Crystal record: WCr2PtP (P4/mmm)

This crystal was built from WCr2PtN (P4/mmm) by replacing N by P.

How was it computed?
Our DFT code relaxed the cell in r2SCAN, with our DFT code's soft PAW datasets, plane waves to 500 eV, Gaussian smearing of 0.1 eV. A copy was also relaxed with the hybrid HSE06 (our DFT code) and PBEsol (our DFT code).

Computing times, on virtual CPUs of a shared AMD EPYC server
Method | k-points | One run
r2SCAN (our DFT code) | 8×8×4 | 2.8 min on 1 CPU
r2SCAN (VASP) | 8×8×4 | not given
PBEsol (our DFT code) | 8×8×4 | 93 s on 1 CPU
r2SCAN+SOC (VASP) | 8×8×4 | not given
SCAN (VASP) | 8×8×4 | not given
TM (VASP) | 8×8×4 | not given
HSE06 (our DFT code) | 8×8×4 | 2.8 min on 12 CPUs
HSE03 (VASP) | 5×5×2 | not given
PBEsol+DMFT (w2dynamics) | 12×12×12 | not given
One run is the wall time to compute the 10-atom cell from scratch, at fixed geometry with those k-points, plus any analysis of its bands, orbitals and charges, which differs between methods. DMFT's k-points and times are for primitive cells, which can have fewer atoms, and one run covers its bands and all the iterations of its loop.

A machine-learned potential finds that this structure, once disturbed, distorts and gains at least 648 meV per atom. r2SCAN tends to overstate a metal's moments. The formation energy's elemental references include orthorhombic P. HSE06 tends to make a metal's bands too wide and its moments too large, so a GGA is often nearer to measurement. Bulk WCr2PtP was computed with one antiparallel order, which can lower its symmetry. At its relaxed geometry under PBEsol, the parallel order ends about 50 meV per magnetic atom higher, and no other order was tried. That test may not hold for r2SCAN, which finds much larger moments.

What does the calculation predict?
Property | Method and value
Formation energy (eV/atom) | r2SCAN gives 0.534, PBEsol gives 0.590
Spin moment per atom (μB) | r2SCAN gives 0.00, HSE06 gives 0.09, PBEsol gives 0.00
Volume per atom (Å³) | r2SCAN gives 16.23, PBEsol gives 15.14
Bulk modulus (GPa) | r2SCAN gives 125, PBEsol gives 155

It has no band gap in r2SCAN, and the states at the Fermi level are mainly Cr d and W d. It has none in HSE06 either. Dynamical mean-field theory (PBEsol+DMFT in w2dynamics; U = 5.7 eV and J = 0.7 eV on Cr d; a static U of 2 eV on P p) describes the paramagnet at 600 K. Such results depend on U and J, and some true Mott insulators stay metals. The paramagnet is a bad metal, in which d electrons of Cr scatter too strongly to form quasiparticles, so it has no mass enhancement. It has unscreened d moments of up to 3.3 μB.

What is known of its stability?
At 0 K, PBEsol finds it unstable, with imaginary vibration at the zone centre (down to 163i cm⁻¹). In r2SCAN it is unstable against its elements.

Where are the atoms?
The crystal is tetragonal (P4/mmm). Its 10-atom cell in extended XYZ format, in Å:
10
Lattice="4.2782 0 0 0 4.2782 0 0 0 8.8659" pbc="T T T"
P 0 0 2.216
P 0 0 6.649
Cr 0 2.139 2.216
Cr 2.139 0 2.216
Cr 0 2.139 6.649
Cr 2.139 0 6.649
W 0 0 0
W 0 0 4.433
Pt 2.139 2.139 0
Pt 2.139 2.139 4.433